Relaxed structures: MnPt7

In MnPt7, every Pt atom was replaced by Co or Au. Each began in the structure of MnPt7, and the atoms and the lattice relaxed within its symmetry.

MnAu7 (I4/mmm), spin-polarized, relaxed in r2SCAN-L (VASP):
{"group": "I4/mmm", "cell": {"a": 5.876, "c": 8.234}, "sites": [["Au", "2b", 0, 0, 0.5], ["Au", "4c", 0, 0.5, 0], ["Au", "8f", 0.25, 0.25, 0.25], ["Mn", "2a", 0, 0, 0]]}

MnAu7 (I4/mmm), held on the lattice of MnPt7, spin-polarized, relaxed in PBEsol (our DFT code):
{"group": "I4/mmm", "cell": {"a": 5.509, "c": 7.82}, "sites": [["Au", "2b", 0, 0, 0.5], ["Au", "4c", 0, 0.5, 0], ["Au", "8f", 0.25, 0.25, 0.25], ["Mn", "2a", 0, 0, 0]]}
